Sn2GeSiO8 (Cmm2)

The starting structure is that of SnO2 (P4_2/mnm), with 1/4 of the Sn replaced by Ge and 1/4 of the Sn replaced by Si in one ordered arrangement.

Structure relaxed by PBEsol in the program VASP. Also run on that structure: the hybrid HSEsol (VASP) and r2SCAN (VASP). Relaxed separately: the machine-learned potential SevenNet-0.

Computing times, on virtual CPUs of a shared server
Method | k-points | One run
PBEsol (VASP) | 8×8×6 | 3.7 min on 2 CPUs
r2SCAN (VASP) | 8×8×6 | 4.4 min on 4 CPUs
HSEsol (VASP) | 4×4×3 | 7.6 min on 8 CPUs
SevenNet-0 | n/a | under 1 s on 1 CPU
One run is the wall time to compute the 12-atom cell from scratch, at fixed geometry with those k-points, plus any analysis of its bands, orbitals and charges, which differs between methods.

The crystal is orthorhombic (Cmm2). Its primitive cell in POSCAR format:
Sn2GeSiO8
1.0
-3.2037 -3.2112 0
-3.2037 3.2112 0
0 0 -6.0272
O Si Ge Sn
8 1 1 2
Direct
0.8049 0.8049 0.7229
0.1951 0.1951 0.7229
0.6856 0.3144 0.983
0.3144 0.6856 0.983
0.8181 0.8181 0.2788
0.1819 0.1819 0.2788
0.7098 0.2902 0.5154
0.2902 0.7098 0.5154
0 0 0.5071
0.5 0.5 0.7385
0 0 0.9942
0.5 0.5 0.2602

Si has 6 O at 1.80 to 1.86 Å; Sn has 6 O at 2.02 to 2.07 Å; Ge has 6 O at 1.90 to 1.96 Å.

Property | Method and value
Band gap (eV) | PBEsol gives 1.43, HSEsol gives 3.22, r2SCAN gives 2.15
Formation energy (eV/atom) | PBEsol gives −1.968, SevenNet-0 gives −1.845
Volume per atom (Å³) | PBEsol gives 10.33, SevenNet-0 gives 10.65
Bulk modulus (GPa) | SevenNet-0 gives 193
Harmonic-mean electron mass (m_e) | PBEsol gives 0.230
Harmonic-mean hole mass (m_e) | PBEsol gives 1.47

In PBEsol the gap is direct; the valence edge is mainly O p; the conduction edge is mainly O s and Sn s. The force field rigid-ion Morse disagrees on the bulk modulus, giving 248 GPa.

At 0 K, SevenNet-0 finds no imaginary vibration in a supercell of 48 atoms.